Relaxed structures: TiNi3Si4

The amount of Sb in TiNi3Si4 was varied, by putting it in place of one Si atom (site 3 of 4) in cells of 32 and 16 atoms. In each cell the atoms and the lattice relaxed.

TiNi3Si4 (Pmc21), relaxed in PBEsol:
{"group": "Pmc2_1", "cell": {"a": 2.885, "b": 12.314, "c": 5.638}, "sites": [["Ni", "2a", 0, 0.4719, 0.008], ["Ni", "2b", 0.5, 0.2333, 0.4885], ["Ni", "2b", 0.5, 0.298, 0.998], ["Si", "2a", 0, 0.1736, 0.1792], ["Si", "2a", 0, 0.3515, 0.6857], ["Si", "2b", 0.5, 0.1252, 0.8202], ["Si", "2b", 0.5, 0.4116, 0.319], ["Ti", "2a", 0, 0.0288, 0.5014]]}

TiNi3Si4 (Pmc21), relaxed in HISS:
{"group": "Pmc2_1", "cell": {"a": 2.873, "b": 12.303, "c": 5.604}, "sites": [["Ni", "2a", 0, 0.4729, 0.0041], ["Ni", "2b", 0.5, 0.2357, 0.4916], ["Ni", "2b", 0.5, 0.2967, 0.9971], ["Si", "2a", 0, 0.1757, 0.1838], ["Si", "2a", 0, 0.3531, 0.6837], ["Si", "2b", 0.5, 0.1267, 0.8203], ["Si", "2b", 0.5, 0.4117, 0.3166], ["Ti", "2a", 0, 0.0285, 0.5029]]}

TiNi3Si4 (Pmc21), relaxed in HSE06:
{"group": "Pmc2_1", "cell": {"a": 2.895, "b": 12.341, "c": 5.633}, "sites": [["Ni", "2a", 0, 0.4728, 0.0045], ["Ni", "2b", 0.5, 0.2351, 0.4913], ["Ni", "2b", 0.5, 0.2967, 0.9971], ["Si", "2a", 0, 0.1753, 0.1832], ["Si", "2a", 0, 0.3526, 0.6841], ["Si", "2b", 0.5, 0.126, 0.8203], ["Si", "2b", 0.5, 0.4117, 0.3166], ["Ti", "2a", 0, 0.0286, 0.5029]]}

Sb substituting for Si (site 3 of 4) in TiNi3Si4 (Pmc21), 6.25% Sb, relaxed in r2SCAN:
32
Lattice="-6.0356 0 0 3.0178 0.0186 5.6176 0 12.3227 0.041" pbc="T T T"
Ni 0 5.853 0.047
Ni -4.675 3.639 0.114
Ni -1.361 3.639 0.114
Ni -3.018 5.902 0.105
Si -3.018 2.135 0.895
Si 0 8.032 1.049
Si 0 2.097 1.088
Si -3.018 8.054 1.063
Si -4.489 5.166 1.783
Si -1.547 5.166 1.783
Si -4.533 10.811 1.851
Si -1.502 10.811 1.851
Ni -4.332 2.829 2.684
Ni -1.704 2.829 2.684
Ti -3.018 0.362 2.787
Ni 0 6.564 2.809
Ni -4.513 8.673 2.818
Ni -1.523 8.673 2.818
Ti 0 0.34 2.854
Ni -3.018 6.535 2.897
Si -3.018 10.169 3.827
Sb 0 4.212 3.888
Si -3.018 4.345 3.867
Si 0 10.141 3.85
Si -1.572 1.521 4.617
Si 1.572 1.521 4.617
Si -1.505 7.291 4.635
Si 1.505 7.291 4.635
Ni -1.53 9.464 5.601
Ni 1.53 9.464 5.601
Ti 0 11.976 5.648
Ti -3.018 11.952 5.655

Sb substituting for Si (site 3 of 4) in TiNi3Si4 (Pmc21), 6.25% Sb, relaxed in PBEsol:
32
Lattice="-5.9419 0 0 2.971 0.0297 5.6559 0 12.2653 0.0658" pbc="T T T"
Ni -4.598 3.63 0.136
Ni -1.344 3.63 0.136
Ni 0 5.824 0.065
Ni -2.971 5.859 0.118
Si -2.971 2.106 0.906
Si 0 2.068 1.104
Si -2.971 8.009 1.101
Si 0 8 1.084
Si -4.42 5.147 1.808
Si -1.522 5.147 1.808
Si -4.464 10.771 1.867
Si -1.478 10.771 1.867
Ni -4.271 2.804 2.691
Ni -1.671 2.804 2.691
Ti -2.971 0.369 2.809
Ni -4.443 8.637 2.847
Ni -1.499 8.637 2.847
Ti 0 0.348 2.887
Ni 0 6.545 2.866
Ni -2.971 6.512 2.955
Sb 0 4.192 3.929
Si -2.971 4.314 3.921
Si -2.971 10.138 3.876
Si 0 10.111 3.895
Si -1.549 1.535 4.639
Si 1.549 1.535 4.639
Si -1.479 7.275 4.679
Si 1.479 7.275 4.679
Ni -1.497 9.449 5.652
Ni 1.497 9.449 5.652
Ti -2.971 11.905 5.702
Ti 0 11.925 5.693

Sb substituting for Si (site 3 of 4) in TiNi3Si4 (Pmc21), 6.25% Sb, relaxed in HISS:
32
Lattice="-5.9099 0 0 2.955 0.0184 5.6226 0 12.2643 0.0409" pbc="T T T"
Ni 0 5.825 0.029
Ti -2.955 11.905 0.043
Ni -4.548 3.61 0.111
Ni -1.362 3.61 0.111
Ni -2.955 5.877 0.093
Si -2.955 2.13 0.94
Si 0 7.979 1.045
Si 0 2.098 1.094
Si -2.955 7.99 1.073
Si -4.4 5.143 1.768
Si -1.51 5.143 1.768
Si -4.441 10.741 1.842
Si -1.469 10.741 1.842
Ni -4.268 2.828 2.699
Ni -1.641 2.828 2.699
Ti -2.955 0.351 2.8
Ni 0 6.527 2.801
Ni -4.422 8.644 2.817
Ni -1.488 8.644 2.817
Ti 0 0.335 2.851
Ni -2.955 6.491 2.893
Sb 0 4.23 3.882
Si -2.955 4.323 3.87
Si -2.955 10.099 3.866
Si 0 10.087 3.88
Si -1.526 1.534 4.608
Si 1.526 1.534 4.608
Si -1.473 7.266 4.623
Si 1.473 7.266 4.623
Ni -1.482 9.409 5.618
Ni 1.482 9.409 5.618
Ti 2.955 11.904 5.661

Sb substituting for Si (site 3 of 4) in TiNi3Si4 (Pmc21), 6.25% Sb, relaxed in HSE06:
32
Lattice="-5.9626 0 0 2.9813 0.0193 5.6468 0 12.3031 0.0428" pbc="T T T"
Ni 0 5.845 0.032
Ti -2.981 11.939 0.042
Ni -4.595 3.622 0.116
Ni -1.367 3.622 0.116
Ni -2.981 5.896 0.096
Si -2.981 2.131 0.935
Si 0 2.101 1.103
Si -2.981 8.022 1.083
Si 0 8.015 1.052
Si -4.439 5.162 1.777
Si -1.524 5.162 1.777
Si -4.478 10.785 1.85
Si -1.485 10.785 1.85
Ni -4.299 2.829 2.708
Ni -1.664 2.829 2.708
Ti -2.981 0.356 2.812
Ni 0 6.55 2.815
Ni -4.463 8.672 2.831
Ni -1.5 8.672 2.831
Ti 0 0.338 2.864
Ni -2.981 6.514 2.912
Sb 0 4.231 3.903
Si -2.981 4.332 3.892
Si -2.981 10.137 3.88
Si 0 10.126 3.892
Si -1.541 1.53 4.629
Si 1.541 1.53 4.629
Si -1.485 7.287 4.645
Si 1.485 7.287 4.645
Ni -1.492 9.446 5.639
Ni 1.492 9.446 5.639
Ti -2.981 11.939 5.686

Sb substituting for Si (site 3 of 4) in TiNi3Si4 (Pmc21), 12.5% Sb, relaxed in r2SCAN:
16
Lattice="-3.0599 0 0 0 -0.0361 -5.6803 0 -12.3569 -0.0794" pbc="T T T"
Ni 0 -6.434 -5.66
Ni -1.53 -8.766 -5.504
Si 0 -10.333 -4.771
Si 0 -4.277 -4.668
Si -1.53 -7.072 -4
Si -1.53 -1.531 -3.853
Ni -1.53 -9.705 -3.09
Ti 0 -12.052 -2.9
Ni 0 -5.761 -2.862
Ni -1.53 -3.668 -2.892
Si 0 -2.212 -1.855
Sb 0 -8.138 -1.826
Si -1.53 -10.905 -1.077
Si -1.53 -5.012 -1.043
Ni -1.53 -2.862 -0.057
Ti 0 -0.414 -0.021

Sb substituting for Si (site 3 of 4) in TiNi3Si4 (Pmc21), 12.5% Sb, relaxed in PBEsol:
16
Lattice="-2.9947 0 0 0 -0.0538 -5.7292 0 -12.3238 -0.1188" pbc="T T T"
Ni 0 -6.448 -5.753
Ni -1.497 -8.744 -5.563
Si 0 -10.347 -4.842
Si 0 -4.299 -4.706
Si -1.497 -7.047 -4.06
Si -1.497 -1.532 -3.91
Ni -1.497 -9.707 -3.156
Ti 0 -12.028 -2.947
Ni 0 -5.748 -2.858
Ni -1.497 -3.668 -2.944
Sb 0 -8.135 -1.865
Si 0 -2.205 -1.872
Si -1.497 -10.866 -1.128
Si -1.497 -4.981 -1.072
Ni -1.497 -2.841 -0.066
Ti 0 -0.423 -0.044

Sb substituting for Si (site 3 of 4) in TiNi3Si4 (Pmc21), 12.5% Sb, relaxed in HISS:
16
Lattice="-2.9919 0 0 0 -0.0308 -5.6864 0 -12.2996 -0.0681" pbc="T T T"
Ni 0 -6.406 -5.688
Ni -1.496 -8.724 -5.522
Si 0 -10.268 -4.737
Si 0 -4.284 -4.663
Si -1.496 -7.028 -4.022
Si -1.496 -1.546 -3.864
Ni -1.496 -9.632 -3.062
Ti 0 -12.005 -2.891
Ni 0 -5.742 -2.862
Ni -1.496 -3.639 -2.892
Sb 0 -8.076 -1.839
Si 0 -2.217 -1.811
Si -1.496 -10.826 -1.077
Si -1.496 -4.982 -1.058
Ni -1.496 -2.868 -0.039
Ti 0 -0.399 -0.007

Sb substituting for Si (site 3 of 4) in TiNi3Si4 (Pmc21), 12.5% Sb, relaxed in HSE06:
16
Lattice="-3.0176 0 0 0 -0.0343 -5.7107 0 -12.3407 -0.076" pbc="T T T"
Ni 0 -6.426 -5.715
Ni -1.509 -8.758 -5.537
Si 0 -10.314 -4.766
Si 0 -4.291 -4.683
Si -1.509 -7.048 -4.043
Si -1.509 -1.54 -3.887
Ni -1.509 -9.681 -3.086
Ti 0 -12.043 -2.909
Ni 0 -5.759 -2.873
Ni -1.509 -3.651 -2.909
Sb 0 -8.115 -1.844
Si 0 -2.22 -1.828
Si -1.509 -10.877 -1.088
Si -1.509 -4.999 -1.066
Ni -1.509 -2.871 -0.046
Ti 0 -0.408 -0.014
